Relaxed structures: SnGe3O8

In SnGe3O8, a fraction x of the Ge atoms was replaced by Si. Every composition used one cell of 12 atoms with 3 of these sites, and the atoms and the lattice relaxed.

SnSiGe2O8 (P-1), relaxed in r2SCAN (VASP):
{"group": "P-1", "cell": {"a": 4.461, "b": 5.293, "c": 5.295, "alpha": 67.02, "beta": 89.21, "gamma": 89.14}, "sites": [["Ge", "1b", 0, 0, 0.5], ["Ge", "1h", 0.5, 0.5, 0.5], ["O", "2i", 0.1634, 0.8323, 0.858], ["O", "2i", 0.2001, 0.3538, 0.3305], ["O", "2i", 0.2864, 0.3688, 0.8361], ["O", "2i", 0.3071, 0.8384, 0.3721], ["Si", "1c", 0, 0.5, 0], ["Sn", "1d", 0.5, 0, 0]]}

SnSi2GeO8 (P-1), relaxed in r2SCAN (VASP):
{"group": "P-1", "cell": {"a": 4.414, "b": 5.197, "c": 5.199, "alpha": 67.32, "beta": 88.99, "gamma": 88.93}, "sites": [["Ge", "1b", 0, 0, 0.5], ["O", "2i", 0.1538, 0.8365, 0.862], ["O", "2i", 0.2113, 0.3548, 0.3321], ["O", "2i", 0.2925, 0.3782, 0.8216], ["O", "2i", 0.3126, 0.8233, 0.3809], ["Si", "1c", 0, 0.5, 0], ["Si", "1h", 0.5, 0.5, 0.5], ["Sn", "1d", 0.5, 0, 0]]}

SnSi2GeO8 (P-1), relaxed in PBE (VASP):
{"group": "P-1", "cell": {"a": 4.474, "b": 5.259, "c": 5.26, "alpha": 67.08, "beta": 89.0, "gamma": 88.91}, "sites": [["Ge", "1b", 0, 0, 0.5], ["O", "2i", 0.153, 0.8357, 0.8626], ["O", "2i", 0.2103, 0.355, 0.3303], ["O", "2i", 0.2932, 0.3778, 0.8203], ["O", "2i", 0.3142, 0.8228, 0.381], ["Si", "1c", 0, 0.5, 0], ["Si", "1h", 0.5, 0.5, 0.5], ["Sn", "1d", 0.5, 0, 0]]}
